Relaxed structures: ZrAgZn2

In ZrAgZn2, every Zr atom was replaced by La or Hf. Each began in the structure of ZrAgZn2, and the atoms and the lattice relaxed within its symmetry.

ZrAgZn2 (Fm-3m), relaxed in PBEsol (VASP):
{"group": "Fm-3m", "cell": {"a": 6.379}, "sites": [["Ag", "4b", 0, 0, 0.5], ["Zn", "8c", 0.25, 0.25, 0.25], ["Zr", "4a", 0, 0, 0]]}

ZrAgZn2 (Fm-3m), relaxed in N12 (VASP):
{"group": "Fm-3m", "cell": {"a": 6.422}, "sites": [["Ag", "4b", 0, 0, 0.5], ["Zn", "8c", 0.25, 0.25, 0.25], ["Zr", "4a", 0, 0, 0]]}

ZrAgZn2 (Fm-3m), relaxed in WC (GPAW):
{"group": "Fm-3m", "cell": {"a": 6.382}, "sites": [["Ag", "4b", 0, 0, 0.5], ["Zn", "8c", 0.25, 0.25, 0.25], ["Zr", "4a", 0, 0, 0]]}

ZrAgZn2 (Fm-3m), relaxed in rSCAN (GPAW):
{"group": "Fm-3m", "cell": {"a": 6.422}, "sites": [["Ag", "4b", 0, 0, 0.5], ["Zn", "8c", 0.25, 0.25, 0.25], ["Zr", "4a", 0, 0, 0]]}

LaAgZn2 (Fm-3m), relaxed in r2SCAN (VASP):
{"group": "Fm-3m", "cell": {"a": 6.912}, "sites": [["Ag", "4b", 0, 0, 0.5], ["La", "4a", 0, 0, 0], ["Zn", "8c", 0.25, 0.25, 0.25]]}

LaAgZn2 (Fm-3m), relaxed in PBEsol (VASP):
{"group": "Fm-3m", "cell": {"a": 6.827}, "sites": [["Ag", "4b", 0, 0, 0.5], ["La", "4a", 0, 0, 0], ["Zn", "8c", 0.25, 0.25, 0.25]]}

LaAgZn2 (Fm-3m), relaxed in rSCAN (GPAW):
{"group": "Fm-3m", "cell": {"a": 6.917}, "sites": [["Ag", "4b", 0, 0, 0.5], ["La", "4a", 0, 0, 0], ["Zn", "8c", 0.25, 0.25, 0.25]]}

HfAgZn2 (Fm-3m), relaxed in PBEsol (VASP):
{"group": "Fm-3m", "cell": {"a": 6.347}, "sites": [["Ag", "4b", 0, 0, 0.5], ["Hf", "4a", 0, 0, 0], ["Zn", "8c", 0.25, 0.25, 0.25]]}

HfAgZn2 (Fm-3m), relaxed in N12 (VASP):
{"group": "Fm-3m", "cell": {"a": 6.386}, "sites": [["Ag", "4b", 0, 0, 0.5], ["Hf", "4a", 0, 0, 0], ["Zn", "8c", 0.25, 0.25, 0.25]]}

HfAgZn2 (Fm-3m), relaxed in WC (GPAW):
{"group": "Fm-3m", "cell": {"a": 6.362}, "sites": [["Ag", "4b", 0, 0, 0.5], ["Hf", "4a", 0, 0, 0], ["Zn", "8c", 0.25, 0.25, 0.25]]}

HfAgZn2 (Fm-3m), relaxed in rSCAN (GPAW):
{"group": "Fm-3m", "cell": {"a": 6.393}, "sites": [["Ag", "4b", 0, 0, 0.5], ["Hf", "4a", 0, 0, 0], ["Zn", "8c", 0.25, 0.25, 0.25]]}

LaAgZn2 (Fm-3m), held on the lattice of ZrAgZn2, relaxed in r2SCAN (VASP):
{"group": "Fm-3m", "cell": {"a": 6.43}, "sites": [["Ag", "4b", 0, 0, 0.5], ["La", "4a", 0, 0, 0], ["Zn", "8c", 0.25, 0.25, 0.25]]}

LaAgZn2 (Fm-3m), held on the lattice of ZrAgZn2, relaxed in PBEsol (VASP):
{"group": "Fm-3m", "cell": {"a": 6.379}, "sites": [["Ag", "4b", 0, 0, 0.5], ["La", "4a", 0, 0, 0], ["Zn", "8c", 0.25, 0.25, 0.25]]}

LaAgZn2 (Fm-3m), held on the lattice of ZrAgZn2, relaxed in rSCAN (GPAW):
{"group": "Fm-3m", "cell": {"a": 6.422}, "sites": [["Ag", "4b", 0, 0, 0.5], ["La", "4a", 0, 0, 0], ["Zn", "8c", 0.25, 0.25, 0.25]]}
